Relaxed structures: CuAu2In2

In CuAu2In2, every Au atom was replaced by Ni, Pd or Ag. Each began in the structure of CuAu2In2, and the atoms and the lattice relaxed within its symmetry.

CuAu2In2 (P-3m1), relaxed in PBEsol (GPAW):
{"group": "P-3m1", "cell": {"a": 4.469, "c": 5.595}, "sites": [["Au", "2d", "1/3", "2/3", 0.158], ["Cu", "1a", 0, 0, 0], ["In", "2d", "1/3", "2/3", 0.657]]}

CuNi2In2 (P-3m1), relaxed in PBEsol (GPAW):
{"group": "P-3m1", "cell": {"a": 4.129, "c": 5.25}, "sites": [["Cu", "1a", 0, 0, 0], ["In", "2d", "1/3", "2/3", 0.6604], ["Ni", "2d", "1/3", "2/3", 0.1412]]}

CuPd2In2 (P-3m1), relaxed in PBEsol (GPAW):
{"group": "P-3m1", "cell": {"a": 4.335, "c": 5.463}, "sites": [["Cu", "1a", 0, 0, 0], ["In", "2d", "1/3", "2/3", 0.6581], ["Pd", "2d", "1/3", "2/3", 0.1526]]}

CuAg2In2 (P-3m1), relaxed in PBEsol (GPAW):
{"group": "P-3m1", "cell": {"a": 4.437, "c": 5.608}, "sites": [["Ag", "2d", "1/3", "2/3", 0.1402], ["Cu", "1a", 0, 0, 0], ["In", "2d", "1/3", "2/3", 0.6455]]}

CuNi2In2 (P-3m1), held on the lattice of CuAu2In2, relaxed in r2SCAN (VASP):
{"group": "P-3m1", "cell": {"a": 4.502, "c": 5.625}, "sites": [["Cu", "1a", 0, 0, 0], ["In", "2d", "1/3", "2/3", 0.6767], ["Ni", "2d", "1/3", "2/3", 0.1405]]}

CuNi2In2 (P-3m1), held on the lattice of CuAu2In2, relaxed in PBEsol (GPAW):
{"group": "P-3m1", "cell": {"a": 4.469, "c": 5.595}, "sites": [["Cu", "1a", 0, 0, 0], ["In", "2d", "1/3", "2/3", 0.6753], ["Ni", "2d", "1/3", "2/3", 0.1393]]}
